Relaxed structures: GaAl6As7

One point defect at a time was put into GaAl6As7: Al-on-As antisite (site 1 of 4); As vacancy (site 2 of 4); H interstitial. The perfect cell has 28 atoms. Its lattice was held, and the atoms relaxed.

A neutral Al-on-As antisite (site 1 of 4) in GaAl6As7 (I-4m2), 28-atom cell, spin-polarized, relaxed in r2SCAN:
28
Lattice="-4.0169 4.0169 0 4.0169 4.0169 0 -2.0084 2.0084 -19.8415" pbc="T T T"
Ga -2 2.009 -19.752
Ga -2.017 6.024 -19.752
As -2.008 4.017 -18.335
As -2.008 8.034 -18.337
Al 0.001 4.033 -16.932
Al -0.001 8.017 -16.932
As -4.017 6.025 -15.549
As 0 6.025 -15.515
Al -2.002 2.01 -14.135
Al -2.015 6.024 -14.135
As -2.008 4.017 -12.732
As -2.008 8.034 -12.739
Al 0.004 4.02 -11.34
Al -0.004 8.031 -11.34
As -4.017 6.025 -9.943
As 0 6.025 -9.938
Al -2.007 2.019 -8.545
Al -2.01 6.015 -8.545
As 2.008 4.017 -7.168
As -2.008 4.017 -7.124
Al 0.022 4.018 -5.749
Al -0.022 8.033 -5.749
As 0 2.008 -4.342
As 0 6.025 -4.341
Al -2.008 2.072 -2.941
Al -2.009 5.962 -2.941
As -2.008 4.017 -1.387
Al 2.008 4.017 -1.384

A neutral Al-on-As antisite (site 1 of 4) in GaAl6As7 (I-4m2), 28-atom cell, spin-polarized, relaxed in PBEsol:
28
Lattice="-4.0153 4.0153 0 4.0153 4.0153 0 -2.0076 2.0076 -19.8165" pbc="T T T"
Ga -2 6.022 -19.73
Ga 2 6.024 -19.73
As -2.008 4.015 -18.319
As -2.008 8.031 -18.321
Al 0.001 4.032 -16.918
Al -0.001 8.014 -16.918
As -4.015 6.023 -15.538
As 0 6.023 -15.502
Al -1.999 2.01 -14.123
Al -2.016 6.02 -14.123
As -2.008 4.015 -12.719
As -2.008 8.031 -12.728
Al 0.005 4.019 -11.328
Al -0.005 8.027 -11.328
As -4.015 6.023 -9.933
As 0 6.023 -9.926
Al -2.006 2.022 -8.534
Al -2.009 6.009 -8.534
As 2.008 4.015 -7.162
As -2.008 4.015 -7.106
Al 0.027 4.016 -5.738
Al -0.027 8.03 -5.738
As 0 2.008 -4.329
As 0 6.023 -4.328
Al -2.007 2.078 -2.927
Al -2.008 5.952 -2.927
As -2.008 4.015 -1.36
Al 2.008 4.015 -1.378

A neutral As vacancy (site 2 of 4) in GaAl6As7 (I-4m2), 28-atom cell, relaxed in r2SCAN:
27
Lattice="-4.0169 4.0169 0 4.0169 4.0169 0 -2.0084 2.0084 -19.8415" pbc="T T T"
As -1.953 4.021 -18.493
As -1.918 8.039 -18.504
Al 0.052 4.022 -17.065
Al -3.964 4.02 -17.038
As -4.03 6.036 -15.611
As -0.016 6.024 -15.608
Al -2.046 6.029 -14.153
Al 1.976 6.03 -14.159
As -2.108 4.017 -12.714
As -2.106 8.042 -12.714
Al -0.118 4.033 -11.262
Al -0.119 8.026 -11.26
As -0.162 2.013 -9.838
As -0.198 6.029 -9.799
Al 1.838 6.03 -8.407
Al -2.24 6.029 -8.324
As -2.294 3.969 -6.916
As 1.723 4.073 -6.916
Al -0.312 4.139 -5.436
Al -0.312 7.92 -5.436
As 0.138 2.013 -4.255
Al -1.472 6.03 -3.52
Al -1.414 2.013 -2.457
As 2.157 3.847 -1.59
As -1.859 4.195 -1.591
Ga -3.884 4.028 -0.106
Ga 0.132 4.015 -0.105

A neutral As vacancy (site 2 of 4) in GaAl6As7 (I-4m2), 28-atom cell, relaxed in PBEsol:
27
Lattice="-4.0153 4.0153 0 4.0153 4.0153 0 -2.0076 2.0076 -19.8165" pbc="T T T"
As -1.963 4.019 -18.486
As -1.921 8.036 -18.502
Al 0.049 4.021 -17.06
Al -3.969 4.018 -17.026
As -4.032 6.035 -15.6
As -0.021 6.019 -15.594
Al -2.048 6.026 -14.136
Al 1.975 6.028 -14.145
As -2.108 4.014 -12.695
As -2.104 8.04 -12.696
Al -0.115 4.036 -11.242
Al -0.116 8.019 -11.238
As -0.152 2.013 -9.82
As -0.195 6.026 -9.768
Al 1.852 6.027 -8.386
Al -2.236 6.027 -8.291
As -2.288 3.964 -6.886
As 1.728 4.074 -6.886
Al -0.304 4.158 -5.405
Al -0.304 7.897 -5.405
As 0.16 2.012 -4.25
Al -1.45 6.027 -3.515
Al -1.411 2.012 -2.454
As 2.138 3.827 -1.61
As -1.877 4.213 -1.611
Ga -3.9 4.03 -0.126
Ga 0.114 4.009 -0.125

A neutral H interstitial in GaAl6As7 (I-4m2), 28-atom cell, relaxed in r2SCAN:
29
Lattice="-4.0169 4.0169 0 4.0169 4.0169 0 -2.0084 2.0084 -19.8415" pbc="T T T"
As -2.041 3.959 -18.467
As -2.048 7.988 -18.469
Al -0.041 7.943 -17.061
Al -0.038 3.987 -17.046
As -4.058 5.954 -15.7
As -0.108 5.97 -15.589
Al 1.979 5.905 -14.279
Al -2.18 5.908 -14.099
As -1.866 3.833 -12.794
H -3.626 5.599 -12.806
As -1.994 7.983 -12.795
Al -3.938 4.14 -11.485
Al 0.082 4.006 -11.31
As 0.015 6.089 -9.998
As -3.985 6.023 -9.895
Al -1.96 6.022 -8.528
Al 2 6.02 -8.544
As -1.992 4.005 -7.118
As 2.014 4.014 -7.116
Al 0.007 3.992 -5.699
Al 0.009 8.024 -5.708
As -0.004 1.986 -4.279
As -0.007 6.007 -4.291
Al -2.014 5.995 -2.868
Al 1.996 5.988 -2.872
As -2.028 3.978 -1.466
As 1.984 3.981 -1.453
Ga -0.034 3.967 -0.035
Ga -0.017 7.986 -0.045

A neutral H interstitial in GaAl6As7 (I-4m2), 28-atom cell, relaxed in PBEsol:
29
Lattice="-4.0153 4.0153 0 4.0153 4.0153 0 -2.0076 2.0076 -19.8165" pbc="T T T"
As -2.032 3.957 -18.443
As -2.041 7.985 -18.447
Al -0.03 3.994 -17.022
Al -0.033 7.935 -17.039
As -4.049 5.954 -15.684
As -0.103 5.97 -15.561
Al 1.992 5.908 -14.254
Al -2.169 5.907 -14.09
As -1.876 3.844 -12.778
H -3.696 5.668 -12.792
As -1.99 7.976 -12.779
Al -3.938 4.134 -11.466
Al 0.077 3.991 -11.303
As 0.012 6.082 -9.996
As -3.986 6.014 -9.879
Al -1.955 6.012 -8.518
Al 1.991 6.01 -8.537
As -1.991 3.996 -7.111
As 2.013 4.006 -7.108
Al 0.007 3.983 -5.692
Al 0.01 8.017 -5.703
As -0.001 1.979 -4.271
As -0.005 6.001 -4.287
Al -2.009 5.991 -2.862
Al 1.997 5.981 -2.867
As -2.022 3.974 -1.462
As 1.987 3.977 -1.445
Ga -0.031 3.964 -0.032
Ga -0.01 7.982 -0.044
